Crystal record: CoNiCuAl3 (Pmma)

This crystal was derived from Ni2CuAl3 (Cmmm; itself made from NiAl by substitution) by making a 2 + 2 superlattice of Ni and Co (100) planes ({110} on the underlying cubic axes).

Method
VASP relaxed the cell in PBEsol, with PBE PAW potentials (Al, Co, Ni, Cu), a 500 eV cutoff, Gaussian smearing of 0.1 eV. That geometry also served for r2SCAN (VASP). A copy was also relaxed with the machine-learned potential SevenNet-0.

Computing times, on virtual CPUs of a shared AMD EPYC server
Method | k-points | One run
PBEsol (VASP) | 10×4×3 | 4.8 min on 16 CPUs
r2SCAN (VASP) | 10×4×3 | 18 min on 16 CPUs
SevenNet-0 | n/a | under 1 s on 1 CPU
One run is the wall time to compute the 24-atom cell from scratch, at fixed geometry with those k-points, plus any analysis of its bands, orbitals and charges, which differs between methods.

The density of states is a broadened average over interpolated bands, and can be 20% or more from the value at the Fermi level itself. The spins were started parallel, and another order may lie lower.

Structure
data_CoNiCuAl3
_symmetry_space_group_name_H-M 'Pmma'
_symmetry_Int_Tables_number 51
_cell_length_a 12.298
_cell_length_b 2.844
_cell_length_c 8.188
_cell_angle_alpha 90
_cell_angle_beta 90
_cell_angle_gamma 90
loop_
_atom_site_label
_atom_site_fract_x
_atom_site_fract_y
_atom_site_fract_z
Al1 0.077 0.5 0.1226
Al2 0.0789 0.5 0.6282
Al3 0.75 0.5 0.1234
Al4 0.25 0.5 0.3763
Co1 0.5857 0 0.1241
Ni1 0.0839 0 0.375
Cu1 0.25 0 0.1256
Cu2 0.25 0 0.6278

Properties
Property | PBEsol | SevenNet-0 | r2SCAN
Formation energy (eV/atom) | −0.513 | −0.521 | n/a
Spin moment per atom (μB) | 0.02 | n/a | 0.09
Volume per atom (Å³) | 11.93 | 12.36 | n/a
Bulk modulus (GPa) | n/a | 147 | n/a
Density of states within 0.4 eV of E_F (states/eV per atom) | 0.41 | n/a | 0.35

It has no band gap in PBEsol. The force field EAM disagrees on the volume per atom, giving 13.36 Å³.

Stability
At 0 K, SevenNet-0 finds a vibration that is very soft or unstable.